Relaxed structures: La14InSn

One point defect at a time was put into La14InSn: La vacancy (site 1 of 5); La vacancy (site 5 of 5); In interstitial. The perfect cell has 32 atoms. Its lattice was held, and the atoms relaxed.

A neutral La vacancy (site 1 of 5) in La14InSn (P4/mmm), 32-atom cell, relaxed in r2SCAN:
{"group": "I4/mmm", "cell": {"a": 10.225, "c": 21.179}, "sites": [["In", "4e", 0, 0, 0.2486], ["La", "2b", 0, 0, 0.5], ["La", "4c", 0, 0.5, 0], ["La", "8f", 0.25, 0.25, 0.25], ["La", "8h", 0.2366, 0.2366, 0], ["La", "16n", 0, 0.2525, 0.3699], ["La", "16n", 0, 0.2594, 0.1315], ["Sn", "4d", 0, 0.5, 0.25]]}

A neutral La vacancy (site 1 of 5) in La14InSn (P4/mmm), 32-atom cell, relaxed in PBEsol:
{"group": "I4/mmm", "cell": {"a": 10.04, "c": 20.378}, "sites": [["In", "4e", 0, 0, 0.2488], ["La", "2b", 0, 0, 0.5], ["La", "4c", 0, 0.5, 0], ["La", "8f", 0.25, 0.25, 0.25], ["La", "8h", 0.2425, 0.2425, 0], ["La", "16n", 0, 0.2525, 0.371], ["La", "16n", 0, 0.2546, 0.1289], ["Sn", "4d", 0, 0.5, 0.25]]}

A neutral La vacancy (site 5 of 5) in La14InSn (P4/mmm), 32-atom cell, relaxed in r2SCAN:
31
Lattice="-7.2299 -7.2299 0 7.2299 -7.2299 0 -7.2299 0 10.5893" pbc="T T T"
La 0.254 -11.098 0.094
La -3.406 -10.636 0.071
La -0.237 -7.467 0.103
La -3.868 -6.976 0.094
La 3.444 -7.074 0.167
La 0.155 -3.786 0.167
La -1.821 -9.051 2.648
La -1.818 -1.818 2.593
La 1.809 -5.421 2.731
La -1.588 -12.721 2.816
La 1.874 -9.266 2.818
La -5.491 -8.818 2.816
La -2.036 -5.356 2.818
Sn -3.6 -10.83 5.145
In -0.018 -7.248 5.142
La -3.803 -7.022 5.106
La -7.022 -3.803 5.106
La -7.26 -10.755 5.303
La -10.755 -7.26 5.303
In -7.281 -7.281 5.481
Sn -3.551 -3.551 5.454
La -5.426 -12.655 7.552
La -1.814 -9.044 7.556
La -5.34 -9.061 7.879
La -1.802 -5.476 7.873
La -5.411 -5.411 7.931
La -9.061 -5.34 7.879
La -5.476 -1.802 7.873
La -9.054 -9.054 8.033
La -3.29 -10.519 10.487
La -0.341 -7.571 10.485

A neutral La vacancy (site 5 of 5) in La14InSn (P4/mmm), 32-atom cell, relaxed in PBEsol:
31
Lattice="-7.0993 -7.0993 0 7.0993 -7.0993 0 -7.0993 0 10.1891" pbc="T T T"
La 0.089 -10.728 0.035
La -3.629 -7.01 0.035
La -3.452 -10.552 0.05
La -0.108 -7.207 0.081
La 3.503 -7.057 0.094
La 0.043 -3.596 0.094
La -1.785 -8.885 2.602
La 1.781 -5.318 2.566
La -1.785 -1.785 2.601
La -1.621 -12.442 2.661
La 1.81 -9.06 2.654
La -5.342 -8.72 2.661
La -1.961 -5.289 2.654
Sn -3.541 -10.64 5.002
In -0.01 -7.11 4.995
La -3.685 -6.956 4.996
La -6.956 -3.685 4.996
La -7.101 -10.641 5.091
La -10.641 -7.101 5.091
In -7.14 -7.14 5.204
Sn -3.508 -3.508 5.188
La -5.317 -12.416 7.433
La -1.779 -8.878 7.41
La -8.884 -8.884 7.645
La -5.284 -8.887 7.599
La -8.887 -5.284 7.599
La -5.313 -5.313 7.643
La -1.787 -5.335 7.596
La -5.335 -1.787 7.596
La -3.359 -10.459 10.079
La -0.191 -7.29 10.075

A neutral In interstitial in La14InSn (P4/mmm), 32-atom cell, relaxed in r2SCAN:
{"group": "I4/mmm", "cell": {"a": 10.225, "c": 21.179}, "sites": [["In", "2a", 0, 0, 0], ["In", "4e", 0, 0, 0.4345], ["La", "4d", 0, 0.5, 0.25], ["La", "4e", 0, 0, 0.2629], ["La", "8f", 0.25, 0.25, 0.25], ["La", "8h", 0.22, 0.22, 0.5], ["La", "16n", 0, 0.2429, 0.1158], ["La", "16n", 0, 0.2856, 0.3732], ["Sn", "4c", 0, 0.5, 0]]}

A neutral In interstitial in La14InSn (P4/mmm), 32-atom cell, relaxed in PBEsol:
{"group": "I4/mmm", "cell": {"a": 10.04, "c": 20.378}, "sites": [["In", "2a", 0, 0, 0], ["In", "4e", 0, 0, 0.4334], ["La", "4d", 0, 0.5, 0.25], ["La", "4e", 0, 0, 0.2588], ["La", "8f", 0.25, 0.25, 0.25], ["La", "8h", 0.2239, 0.2239, 0.5], ["La", "16n", 0, 0.2454, 0.1194], ["La", "16n", 0, 0.2855, 0.3724], ["Sn", "4c", 0, 0.5, 0]]}
